Relaxed structures: Al2Se3

In Al2Se3, every Se atom was replaced by S or Te. Each began in the structure of Al2Se3, and the atoms and the lattice relaxed within its symmetry.

Al2Te3 (P-3m1), unstable to distortion according to a learned potential, relaxed in PBE+D3(BJ) (VASP):
{"group": "P-3m1", "cell": {"a": 3.98, "c": 9.699}, "sites": [["Al", "2d", "1/3", "2/3", 0.8089], ["Te", "1a", 0, 0, 0], ["Te", "2d", "1/3", "2/3", 0.3351]]}

Al2S3 (P-3m1), held on the lattice of Al2Se3, relaxed in PBE+D3(BJ) (VASP):
{"group": "P-3m1", "cell": {"a": 3.652, "c": 9.241}, "sites": [["Al", "2d", "1/3", "2/3", 0.8192], ["S", "1a", 0, 0, 0], ["S", "2d", "1/3", "2/3", 0.2947]]}
